Relaxed structures: ZrTiCu2

The amount of Ag in ZrTiCu2 was varied, by putting it in place of one Ti atom (6-fold site) in cells of 24 and 16 atoms. In each cell the atoms and the lattice relaxed.

Ag substituting for Ti (6-fold site) in ZrTiCu2 (Cm), 16.7% Ag, relaxed in PBEsol:
24
Lattice="5.2186 0 4.9706 4.0835 -4.123 -4.7468 4.0835 4.123 -4.7468" pbc="T T T"
Cu 9.622 0 -7.443
Ti 9.733 0 -4.768
Ti 6.707 0 -4.46
Ti 12.886 0 -4.401
Cu 5.364 -2.068 -4.099
Cu 5.364 2.068 -4.099
Cu 8.187 -2.078 -3.955
Cu 8.187 2.078 -3.955
Cu 2.398 0 -2.737
Cu 4.85 0 -2.524
Cu 8.57 0 -2.532
Cu 11.046 0 -2.407
Zr 3.715 -2.422 -1.86
Zr 3.715 2.422 -1.86
Zr 9.878 -2.333 -1.765
Zr 9.878 2.333 -1.765
Zr 6.762 -1.766 -1.706
Zr 6.762 1.766 -1.706
Ti 2.682 0 -0.138
Ti 8.949 0 0.087
Ag 5.661 0 0.328
Cu 7.453 -2.07 0.821
Cu 7.453 2.07 0.821
Cu 3.858 0 2.39

Ag substituting for Ti (6-fold site) in ZrTiCu2 (Cm), 25% Ag, relaxed in PBEsol:
16
Lattice="-6.1855 0 -0.1605 2.1221 -4.1385 4.8957 2.1221 4.1385 4.8957" pbc="T T T"
Ag -0.498 0 0.195
Cu -4.731 0 1.912
Cu -2.338 0 2.205
Zr -0.406 -1.749 2.818
Zr -0.406 1.749 2.818
Zr -3.503 -2.372 2.879
Zr -3.503 2.372 2.879
Ti 1.584 0 4.705
Ti -1.474 0 4.994
Cu -2.75 -2.075 5.406
Cu -2.75 2.075 5.406
Cu 0.08 -2.057 5.498
Cu 0.08 2.057 5.498
Cu 0.419 0 6.943
Cu 2.888 0 7.084
Ti 0.844 0 9.544
